Computed properties of Ti6Nb3FeIr2 (Cmmm)

Ti6Nb3FeIr2 was derived from Ti2NbCo (P4/mmm) by replacing 33.3% of the Co by Fe in an ordered pattern, then replacing Co by Ir.

We optimised the atoms and lattice with plane-wave PBEsol in our DFT code, keeping the symmetry. For comparison we relaxed it with the machine-learned potential PET-OMat-S.

Computing times, on virtual CPUs of a shared AMD EPYC server
Method | k-points | One run
PBEsol (our DFT code) | 8×5×8 | 83 s on 2 CPUs
mBEEF (VASP) | 8×5×8 | not given
r2SCAN (VASP) | 8×5×8 | not given
PET-OMat-S | n/a | under 1 s on 1 CPU
One run is the wall time to compute the 12-atom cell from scratch, at fixed geometry with those k-points, plus any analysis of its bands, orbitals and charges, which differs between methods.

The density of states is a broadened average over interpolated bands, and can be 20% or more from the value at the Fermi level itself. The spins were started parallel, and another order may lie lower.

{"space_group": "Cmmm (No. 65)", "abc_angstrom": [4.331, 12.985, 6.524], "angles": [90, 90, 90], "sites": [["Ti", "4k", 0, 0, 0.2713], ["Ti", "8n", 0, 0.3364, 0.2649], ["Fe", "2c", 0, 0.5, 0.5], ["Ir", "4j", 0, 0.1665, 0.5], ["Nb", "2b", 0, 0.5, 0], ["Nb", "4i", 0, 0.1664, 0]]}

Property | PBEsol | PET-OMat-S
Formation energy (eV/atom) | −0.392 | −0.381
Spin moment per atom (μB) | 0.01 | n/a
Volume per atom (Å³) | 15.29 | 15.97
Bulk modulus (GPa) | n/a | 157
Density of states within 0.4 eV of E_F (states/eV per atom) | 0.91 | n/a

It has no band gap in PBEsol, and the states at the Fermi level are mainly Ti d and Nb d. The hybrid HSE06 in our DFT code has no result, as its electronic state failed the program's own checks. The hybrid HSE12s in our DFT code has no result, as its electronic state failed the program's own checks.

At 0 K, PET-OMat-S finds no imaginary vibration in a supercell of 24 atoms.